Relaxed structures: In3Ga3SSe5

In a sheet of In3Ga3SSe5, one Ga atom in 9 (next to 1 In, 2 S and 1 Se) was replaced by Zn, Ge or Pb. All runs used one cell of 36 atoms, in which the atoms and the in-plane lattice relaxed.

A sheet of In3Ga3SSe5, relaxed in r2SCAN:
36
Lattice="2.1823 -11.385 0 8.8034 7.5891 0 0 0 18.4493" pbc="T T F"
Se 6.524 -4.651 6.509
Se 5.797 -0.856 6.509
Se 5.069 2.939 6.509
Se 3.524 -7.193 6.727
Se 2.797 -3.398 6.727
Se 2.069 0.397 6.727
Se 9.632 -2.088 6.828
Se 8.905 1.707 6.828
Se 8.177 5.502 6.828
In 7.996 -6.336 7.864
In 7.268 -2.541 7.864
In 6.541 1.254 7.864
In 5.104 -8.858 7.994
Ga 1.472 -7.587 7.989
In 4.377 -5.063 7.994
Ga 0.745 -3.792 7.989
In 3.649 -1.268 7.994
Ga 0.017 0.003 7.989
Ga 1.515 -7.578 10.451
Ga 0.788 -3.783 10.451
Ga 0.061 0.012 10.451
Ga 5.064 -8.865 10.617
In 7.965 -6.342 10.634
Ga 4.336 -5.07 10.617
In 7.237 -2.547 10.634
Ga 3.609 -1.275 10.617
In 6.51 1.248 10.634
S 3.603 -7.178 11.486
S 2.876 -3.383 11.486
S 2.148 0.412 11.486
Se 9.673 -2.08 11.644
Se 8.946 1.715 11.644
Se 8.218 5.51 11.644
Se 6.38 -4.679 11.942
Se 5.652 -0.884 11.942
Se 4.925 2.911 11.942

A sheet of In3Ga3SSe5, relaxed in PBEsol:
36
Lattice="2.1639 -11.2889 0 8.7278 7.5248 0 0 0 18.4493" pbc="T T F"
Se 6.466 -4.613 6.499
Se 5.744 -0.85 6.499
Se 5.023 2.913 6.499
Se 3.497 -7.132 6.718
Se 2.776 -3.369 6.718
Se 2.054 0.394 6.718
Se 9.551 -2.071 6.812
Se 8.829 1.692 6.812
Se 8.108 5.455 6.812
In 7.925 -6.283 7.87
In 7.204 -2.52 7.87
In 6.483 1.243 7.87
In 5.065 -8.782 8.004
Ga 1.458 -7.523 7.994
In 4.344 -5.019 8.004
Ga 0.736 -3.76 7.994
In 3.622 -1.256 8.004
Ga 0.015 0.003 7.994
Ga 1.498 -7.515 10.445
Ga 0.777 -3.752 10.445
Ga 0.056 0.011 10.445
Ga 5.022 -8.79 10.612
In 7.897 -6.289 10.621
Ga 4.301 -5.027 10.612
In 7.176 -2.526 10.621
Ga 3.58 -1.264 10.612
In 6.455 1.237 10.621
S 3.57 -7.118 11.501
S 2.849 -3.355 11.501
S 2.128 0.408 11.501
Se 9.588 -2.063 11.658
Se 8.867 1.7 11.658
Se 8.145 5.463 11.658
Se 6.33 -4.638 11.949
Se 5.609 -0.876 11.949
Se 4.888 2.887 11.949

Zn substituting for Ga (next to 1 In, 2 S and 1 Se) in a sheet of In3Ga3SSe5, 1 in 9, spin-polarized, relaxed in r2SCAN:
36
Lattice="2.1915 -11.433 0 8.8341 7.6199 0 0 0 18.4493" pbc="T T F"
Se 6.555 -4.67 6.492
Se 5.824 -0.859 6.492
Se 5.084 2.95 6.587
Se 2.796 -3.415 6.688
Se 3.539 -7.22 6.802
Se 9.669 -2.098 6.812
Se 2.08 0.395 6.802
Se 8.935 1.718 6.8
Se 8.206 5.518 6.8
In 7.299 -2.552 7.846
In 8.039 -6.33 7.874
In 6.589 1.231 7.874
In 4.402 -5.037 7.984
Ga 0.749 -3.808 7.971
Ga 11.007 -3.827 7.987
In 3.688 -1.314 7.984
Ga 10.273 0.004 7.987
In 5.113 -8.897 8.052
Ga 1.499 -7.594 10.443
Ga 0.787 -3.8 10.441
Ga 0.046 -0.011 10.443
In 8.002 -6.358 10.638
Ga 4.346 -5.059 10.602
In 7.27 -2.558 10.623
Ga 3.628 -1.315 10.602
In 6.545 1.244 10.638
Zn 5.054 -8.909 10.863
S 3.595 -7.158 11.388
S 2.154 0.358 11.388
S 2.877 -3.4 11.48
Se 9.716 -2.089 11.623
Se 8.978 1.728 11.639
Se 8.25 5.525 11.639
Se 6.398 -4.69 11.924
Se 5.671 -0.899 11.924
Se 5.019 2.938 11.915

Zn substituting for Ga (next to 1 In, 2 S and 1 Se) in a sheet of In3Ga3SSe5, 1 in 9, spin-polarized, relaxed in PBEsol:
36
Lattice="2.1733 -11.3383 0 8.7567 7.5559 0 0 0 18.4493" pbc="T T F"
Se 6.496 -4.632 6.48
Se 5.772 -0.853 6.48
Se 5.031 2.923 6.581
Se 2.771 -3.387 6.672
Se 3.52 -7.167 6.813
Se 9.585 -2.081 6.8
Se 2.069 0.401 6.813
Se 8.857 1.705 6.782
Se 8.135 5.47 6.782
In 7.967 -6.28 7.877
In 7.231 -2.532 7.85
In 6.529 1.222 7.877
In 4.368 -4.988 7.992
Ga 0.74 -3.776 7.975
Ga 10.908 -3.8 7.991
In 3.662 -1.309 7.992
Ga 10.178 0.005 7.991
In 5.083 -8.821 8.106
Ga 1.478 -7.531 10.437
Ga 0.776 -3.77 10.434
Ga 0.037 -0.016 10.437
In 7.932 -6.306 10.623
Ga 4.31 -5.01 10.595
In 7.204 -2.537 10.607
Ga 3.601 -1.31 10.595
In 6.487 1.233 10.623
Zn 5.023 -8.833 10.843
S 3.565 -7.1 11.389
S 2.136 0.356 11.389
S 2.848 -3.372 11.497
Se 9.627 -2.073 11.632
Se 8.896 1.715 11.654
Se 8.175 5.476 11.654
Se 6.347 -4.65 11.931
Se 5.627 -0.891 11.931
Se 4.98 2.914 11.925

Ge substituting for Ga (next to 1 In, 2 S and 1 Se) in a sheet of In3Ga3SSe5, 1 in 9, relaxed in r2SCAN:
36
Lattice="2.2079 -11.5189 0 8.761 7.6504 0 0 0 18.4493" pbc="T T F"
Se 6.543 -4.703 6.5
Se 5.813 -0.89 6.5
Se 5.096 2.967 6.458
Se 2.812 -3.442 6.709
Se 3.563 -7.27 6.774
Se 9.657 -2.13 6.848
Se 2.094 0.393 6.774
Se 8.906 1.704 6.839
Se 8.168 5.55 6.839
In 7.996 -6.427 7.83
In 6.524 1.249 7.83
In 7.283 -2.585 7.861
Ga 1.497 -7.669 8.011
In 4.398 -5.095 7.999
Ga 0.772 -3.833 7.989
In 3.674 -1.319 7.999
Ga 0.027 0 8.011
In 2.964 2.558 7.97
Ga 1.513 -7.625 10.47
Ga 0.782 -3.831 10.454
Ga 0.058 -0.035 10.47
In 7.905 -6.44 10.597
Ga 4.312 -5.063 10.616
In 7.268 -2.587 10.635
Ga 3.606 -1.381 10.616
In 6.436 1.227 10.597
Ge 4.901 -9.012 10.691
S 3.573 -7.106 11.506
S 2.861 -3.432 11.518
S 2.164 0.244 11.506
Se 9.71 -2.119 11.644
Se 8.864 1.722 11.629
Se 8.136 5.517 11.629
Se 6.39 -4.73 11.92
Se 5.66 -0.922 11.92
Se 4.823 2.915 11.892

Ge substituting for Ga (next to 1 In, 2 S and 1 Se) in a sheet of In3Ga3SSe5, 1 in 9, relaxed in PBEsol:
36
Lattice="2.1893 -11.4216 0 8.687 7.5857 0 0 0 18.4493" pbc="T T F"
Se 5.052 2.942 6.449
Se 6.485 -4.664 6.489
Se 5.761 -0.883 6.489
Se 2.791 -3.412 6.699
Se 3.535 -7.209 6.768
Se 9.575 -2.112 6.831
Se 2.078 0.391 6.768
Se 8.833 1.69 6.824
Se 8.102 5.503 6.824
In 7.927 -6.372 7.836
In 6.468 1.238 7.836
In 7.218 -2.564 7.866
Ga 1.481 -7.607 8.017
In 4.365 -5.051 8.008
Ga 0.764 -3.801 7.996
In 3.647 -1.307 8.008
Ga 0.022 0 8.017
In 2.947 2.538 7.984
Ga 0.775 -3.799 10.45
Ga 1.492 -7.566 10.465
Ga 0.048 -0.033 10.465
In 7.838 -6.386 10.586
Ga 4.279 -5.019 10.609
In 7.205 -2.566 10.622
Ga 3.58 -1.369 10.609
In 6.381 1.218 10.586
Ge 4.859 -8.936 10.684
S 3.545 -7.057 11.515
S 2.835 -3.404 11.535
S 2.143 0.253 11.515
Se 8.788 1.707 11.643
Se 8.066 5.47 11.643
Se 9.622 -2.103 11.66
Se 6.34 -4.69 11.928
Se 5.616 -0.913 11.928
Se 4.789 2.892 11.899

Pb substituting for Ga (next to 1 In, 2 S and 1 Se) in a sheet of In3Ga3SSe5, 1 in 9, relaxed in r2SCAN:
36
Lattice="2.2179 -11.5711 0 8.8378 7.6921 0 0 0 18.4493" pbc="T T F"
Se 5.24 3.004 6.344
Se 6.587 -4.725 6.535
Se 5.852 -0.889 6.535
Se 3.542 -7.26 6.691
Se 2.824 -3.458 6.723
Se 2.085 0.341 6.691
Se 9.738 -2.132 6.881
Se 8.973 1.711 6.86
Se 8.231 5.585 6.86
In 3.018 2.578 7.692
In 8.054 -6.472 7.833
In 6.569 1.278 7.833
In 7.345 -2.591 7.873
Ga 1.521 -7.698 8.017
In 4.411 -5.132 7.995
Ga 0.768 -3.851 7.988
In 3.68 -1.315 7.995
Ga 0.046 0.001 8.017
Ga 1.524 -7.621 10.484
Ga 0.774 -3.85 10.451
Ga 0.076 -0.07 10.484
In 7.982 -6.491 10.611
Ga 4.312 -5.089 10.616
In 7.33 -2.594 10.642
Ga 3.603 -1.392 10.616
In 6.494 1.268 10.611
Pb 4.976 -9.043 10.711
S 2.871 -3.448 11.493
Se 9.801 -2.12 11.614
Se 8.916 1.736 11.61
Se 8.187 5.541 11.61
S 3.455 -6.979 11.65
S 2.108 0.048 11.65
Se 6.425 -4.756 11.881
Se 5.689 -0.919 11.881
Se 5.132 2.983 12.072

Pb substituting for Ga (next to 1 In, 2 S and 1 Se) in a sheet of In3Ga3SSe5, 1 in 9, relaxed in PBEsol:
36
Lattice="2.1991 -11.4729 0 8.7542 7.6252 0 0 0 18.4493" pbc="T T F"
Se 5.202 2.979 6.328
Se 6.525 -4.685 6.524
Se 5.796 -0.883 6.524
Se 3.512 -7.196 6.686
Se 2.803 -3.428 6.715
Se 2.069 0.336 6.686
Se 8.897 1.695 6.847
Se 8.16 5.539 6.847
Se 9.651 -2.115 6.867
In 3.005 2.558 7.703
In 7.98 -6.419 7.837
In 6.507 1.267 7.837
In 7.276 -2.57 7.879
Ga 1.509 -7.635 8.027
In 4.377 -5.088 8.005
Ga 0.763 -3.819 7.998
In 3.652 -1.303 8.005
Ga 0.045 0.003 8.027
Ga 0.765 -3.818 10.45
Ga 1.505 -7.56 10.483
Ga 0.069 -0.068 10.483
In 7.902 -6.44 10.595
Ga 4.277 -5.044 10.611
In 7.264 -2.573 10.63
Ga 3.575 -1.381 10.611
In 6.426 1.257 10.595
Pb 4.91 -8.971 10.687
S 2.843 -3.42 11.514
Se 9.707 -2.104 11.632
Se 8.827 1.72 11.626
Se 8.104 5.49 11.626
S 3.425 -6.924 11.663
S 2.088 0.051 11.663
Se 6.372 -4.716 11.889
Se 5.642 -0.911 11.889
Se 5.06 2.952 12.061
